Relaxed structures: BeAg2SnS4

In BeAg2SnS4, every Ag atom was replaced by Li, Na or Au. Each began in the structure of BeAg2SnS4, and the atoms and the lattice relaxed within its symmetry.

BeAg2SnS4 (I-4), relaxed in optB88-vdW (VASP):
{"group": "I-4", "cell": {"a": 5.748, "c": 10.408}, "sites": [["Ag", "2a", 0, 0, 0], ["Ag", "2d", 0, 0.5, 0.75], ["Be", "2b", 0, 0, 0.5], ["S", "8g", 0.21, 0.2247, 0.388], ["Sn", "2c", 0, 0.5, 0.25]]}

BeLi2SnS4 (I-4), relaxed in PBEsol (our DFT code):
{"group": "I-4", "cell": {"a": 5.537, "c": 10.101}, "sites": [["Be", "2b", 0, 0, 0.5], ["Li", "2a", 0, 0, 0], ["Li", "2d", 0, 0.5, 0.75], ["S", "8g", 0.2261, 0.7729, 0.6123], ["Sn", "2c", 0, 0.5, 0.25]]}

BeLi2SnS4 (I-4), relaxed in optB88-vdW (VASP):
{"group": "I-4", "cell": {"a": 5.562, "c": 10.256}, "sites": [["Be", "2b", 0, 0, 0.5], ["Li", "2a", 0, 0, 0], ["Li", "2d", 0, 0.5, 0.75], ["S", "8g", 0.2251, 0.771, 0.6124], ["Sn", "2c", 0, 0.5, 0.25]]}

BeNa2SnS4 (I-4), relaxed in PBEsol (our DFT code):
{"group": "I-4", "cell": {"a": 6.313, "c": 8.868}, "sites": [["Be", "2b", 0, 0, 0.5], ["Na", "2a", 0, 0, 0], ["Na", "2d", 0, 0.5, 0.75], ["S", "8g", 0.1849, 0.2315, 0.3913], ["Sn", "2c", 0, 0.5, 0.25]]}

BeNa2SnS4 (I-4), relaxed in optB88-vdW (VASP):
{"group": "I-4", "cell": {"a": 6.328, "c": 8.993}, "sites": [["Be", "2b", 0, 0, 0.5], ["Na", "2a", 0, 0, 0], ["Na", "2d", 0, 0.5, 0.75], ["S", "8g", 0.1882, 0.23, 0.3907], ["Sn", "2c", 0, 0.5, 0.25]]}

BeAu2SnS4 (I-4), unstable to distortion according to a learned potential, relaxed in PBEsol (our DFT code):
{"group": "I-4", "cell": {"a": 5.553, "c": 10.556}, "sites": [["Au", "2a", 0, 0, 0], ["Au", "2d", 0, 0.5, 0.75], ["Be", "2b", 0, 0, 0.5], ["S", "8g", 0.2208, 0.223, 0.3882], ["Sn", "2c", 0, 0.5, 0.25]]}

BeAu2SnS4 (I-4), unstable to distortion according to a learned potential, relaxed in optB88-vdW (VASP):
{"group": "I-4", "cell": {"a": 5.671, "c": 10.598}, "sites": [["Au", "2a", 0, 0, 0], ["Au", "2d", 0, 0.5, 0.75], ["Be", "2b", 0, 0, 0.5], ["S", "8g", 0.2157, 0.2223, 0.3885], ["Sn", "2c", 0, 0.5, 0.25]]}

BeAu2SnS4 (I-4), held on the lattice of BeAg2SnS4, relaxed in r2SCAN (our DFT code):
{"group": "I-4", "cell": {"a": 5.734, "c": 10.322}, "sites": [["Au", "2a", 0, 0, 0], ["Au", "2d", 0, 0.5, 0.75], ["Be", "2b", 0, 0, 0.5], ["S", "8g", 0.2143, 0.2257, 0.387], ["Sn", "2c", 0, 0.5, 0.25]]}

BeAu2SnS4 (I-4), held on the lattice of BeAg2SnS4, relaxed in PBEsol (our DFT code):
{"group": "I-4", "cell": {"a": 5.627, "c": 10.388}, "sites": [["Au", "2a", 0, 0, 0], ["Au", "2d", 0, 0.5, 0.75], ["Be", "2b", 0, 0, 0.5], ["S", "8g", 0.2206, 0.2233, 0.3882], ["Sn", "2c", 0, 0.5, 0.25]]}

BeAu2SnS4 (I-4), held on the lattice of BeAg2SnS4, relaxed in optB88-vdW (VASP):
{"group": "I-4", "cell": {"a": 5.748, "c": 10.406}, "sites": [["Au", "2a", 0, 0, 0], ["Au", "2d", 0, 0.5, 0.75], ["Be", "2b", 0, 0, 0.5], ["S", "8g", 0.2152, 0.2225, 0.3885], ["Sn", "2c", 0, 0.5, 0.25]]}
